Relaxed structures: MgZn2S3

In MgZn2S3, every Mg atom was replaced by Cd or Sn. Each began in the structure of MgZn2S3, and the atoms and the lattice relaxed within its symmetry.

CdZn2S3 (P3m1), held on the lattice of MgZn2S3, relaxed in PBEsol (VASP):
{"group": "P3m1", "cell": {"a": 3.85, "c": 9.478}, "sites": [["Cd", "1a", 0, 0, 0.0059], ["S", "1a", 0, 0, 0.267], ["S", "1b", "1/3", "2/3", 0.8969], ["S", "1c", "2/3", "1/3", 0.583], ["Zn", "1b", "1/3", "2/3", 0.6562], ["Zn", "1c", "2/3", "1/3", 0.3411]]}
